Computed properties of DyCu2Sn2 (I4/mmm)

This crystal was built from DyCu2Si2 (I4/mmm) by replacing Si by Sn.

How was it computed?
Structure relaxed by PBEsol in the program VASP. Also run on that structure: BEEF-vdW (VASP). Relaxed separately: the machine-learned potential PET-OMat-S.

Computing times, on virtual CPUs of a shared Intel Xeon server
Method | k-points | One run
PBEsol (VASP) | 9×9×9 | 2.8 min on 8 CPUs
BEEF-vdW (VASP) | 9×9×9 | 15 min on 2 CPUs
PET-OMat-S | n/a | under 1 s on 1 CPU
One run is the wall time to compute the 5-atom cell from scratch, at fixed geometry with those k-points, plus any analysis of its bands, orbitals and charges, which differs between methods.

A machine-learned potential finds that this structure, once disturbed, distorts and gains at least 12 meV per atom. In a related crystal, the formation energy and density of states at E_F still moved on a denser k-mesh. PBEsol: Without U the 4f levels lie too near the Fermi level. BEEF-vdW: Without U the 4f levels lie too near the Fermi level. BEEF-vdW is a GGA with nonlocal correlation for dispersion forces, fitted with surface chemistry in mind. The density of states is a broadened average over interpolated bands, and can be 20% or more from the value at the Fermi level itself. The spins were started parallel, and another order may lie lower.

What does the calculation predict?
Property | PBEsol | PET-OMat-S | BEEF-vdW
Formation energy (eV/atom) | −0.371 | −0.316 | n/a
Spin moment per atom (μB) | 0.91 | n/a | 0.91
Volume per atom (Å³) | 20.19 | 20.68 | n/a
Density of states at E_F (states/eV per atom) | 1.71 | n/a | 1.45

It has no band gap in PBEsol, and the states at the Fermi level are mainly Dy f.

What is known of its stability?
At 0 K, PET-OMat-S finds it unstable, with imaginary vibration at the zone centre (down to 29i cm⁻¹).

Where are the atoms?
The crystal is tetragonal (I4/mmm). Its primitive cell in JSON:
{"lattice_angstrom": [[0.0, 0.0, -4.253], [0.0, -4.253, 0.0], [-5.5797, 2.1265, -2.1265]], "species": ["Sn", "Sn", "Cu", "Cu", "Dy"], "fractional": [[0.3762, 0.6238, 0.2477], [0.6238, 0.3762, 0.7523], [0.75, 0.75, 0.5], [0.25, 0.25, 0.5], [0.0, 0.0, 0.0]]}